Computed properties of Zr2Ti2Hg (Cmmm)

This crystal was modelled from Zr4Ag (I4/mmm) by making a 1 + 1 superlattice of Zr and Ti (110) planes ({100} on the underlying cubic axes), then replacing Ag by Hg.

We optimised the atoms and lattice with plane-wave r2SCAN, keeping the symmetry. For comparison we relaxed it with the hybrid HSE06, PBEsol and the machine-learned potential PET-OMat-S.

Computing times, on virtual CPUs of a shared AMD EPYC server
Method | k-points | One run
r2SCAN | 8×8×8 | 3.3 min on 1 CPU
PBEsol | 8×8×8 | 1.8 min on 1 CPU
r2SCAN+SOC | 8×8×8 | 3.3 min on 4 CPUs
HSE06 | 8×8×8 | 84 s on 16 CPUs
PET-OMat-S | n/a | under 1 s on 1 CPU
One run is the wall time to compute the 10-atom cell from scratch, at fixed geometry with those k-points, plus any analysis of its bands, orbitals and charges, which differs between methods.

HSE06 tends to make a metal's bands too wide and its moments too large, so a GGA is often nearer to measurement. The density of states is a broadened average over interpolated bands, and can be 20% or more from the value at the Fermi level itself.

Orthorhombic, Cmmm (No. 65), with a = 4.348 Å, b = 21.666 Å, c = 4.289 Å
Ti 4i (0, 0.1982, 0), 4i (0, 0.3985, 0)
Zr 4j (0, 0.2990, 1/2), 4j (0, 0.0996, 1/2)
Hg 2a (0, 0, 0), 2c (0, 1/2, 1/2)

Property | r2SCAN | HSE06 | PBEsol | PET-OMat-S
Formation energy (eV/atom) | −0.040 | −0.026 | −0.075 | −0.019
Volume per atom (Å³) | 20.20 | 20.22 | 19.44 | 20.39
Bulk modulus (GPa) | 103 | n/a | 108 | 90
Density of states at E_F (states/eV per atom) | 1.13 | 0.77 | 1.14 | n/a
Shear modulus (GPa) | 39 | n/a | 36 | 35
Debye temperature from elasticity (K) | 272 | n/a | 260 | 258
Highest phonon at Γ (cm⁻¹) | n/a | n/a | 234 | 218

It has no band gap in r2SCAN, and the states at the Fermi level are mainly Ti d and Zr d. It has none in HSE06 either.

At 0 K, PBEsol finds no imaginary vibration at the zone centre.